Crystal record: CaTaN2 (I41/amd)

CaTaN2 was derived from MgTiN2 (I41/amd) by replacing Mg by Ca, then replacing Ti by Ta.

Method
Structure relaxed by r2SCAN in our DFT code. Also run on that structure: RPA@r2SCAN (VASP). Relaxed separately: the hybrid HSE06 (our DFT code) and PBEsol (our DFT code).

Computing times, on virtual CPUs of a shared AMD EPYC server
Method | k-points | One run
r2SCAN (our DFT code) | 11×11×11 | 71 s on 1 CPU
r2SCAN (VASP) | 11×11×11 | not given
PBEsol (our DFT code) | 11×11×11 | 34 s on 1 CPU
MS0 (VASP) | 11×11×11 | not given
r2SCAN+SOC (our DFT code) | 11×11×11 | 2.5 min on 2 CPUs
HSE06 (our DFT code) | 10×10×10 | 36 s on 12 CPUs
HSE12s (our DFT code) | 10×10×10 | 41 s on 12 CPUs
RPA@r2SCAN (VASP) | n/a | not given
One run is the wall time to compute the 8-atom cell from scratch, at fixed geometry with those k-points, plus any analysis of its bands, orbitals and charges, which differs between methods. The RPA's time for a cell covers about twenty starts of its program, on the primitive cell and several k-meshes, which count as one run.

A machine-learned potential finds that this structure, once disturbed, distorts and gains at least 22 meV per atom. The RPA's numerical error is about 5 meV per atom in a crystal with a clear gap and 15 in one without, or at times three times that, so it doesn't resolve smaller differences. HSE06 tends to make a metal's bands too wide and its moments too large, so a GGA is often nearer to measurement. The density of states is a broadened average over interpolated bands, and can be 20% or more from the value at the Fermi level itself.

Properties
Property | Method and value
Formation energy (eV/atom) | r2SCAN gives −1.230, HSE06 gives −1.048, PBEsol gives −1.208, RPA@r2SCAN gives −1.089
Volume per atom (Å³) | r2SCAN gives 11.90, HSE06 gives 11.80, PBEsol gives 11.64
Bulk modulus (GPa) | PBEsol gives 211
Density of states at E_F (states/eV per atom) | r2SCAN gives 0.31, HSE06 gives 0.26, PBEsol gives 0.30
Shear modulus (GPa) | PBEsol gives 127
Debye temperature from elasticity (K) | PBEsol gives 551
Highest phonon at Γ (cm⁻¹) | PBEsol gives 612

It has no band gap in r2SCAN, and the states at the Fermi level are mainly Ta d. It has none in HSE06 or HSE12s either.

Stability
At 0 K, PBEsol finds no imaginary vibration at the zone centre.

Structure
Tetragonal, I41/amd (No. 141, origin choice 1), with a = 4.555 Å, c = 9.180 Å
N 8e (0, 0, 0.231)
Ca 4b (0, 0, 1/2)
Ta 4a (0, 0, 0)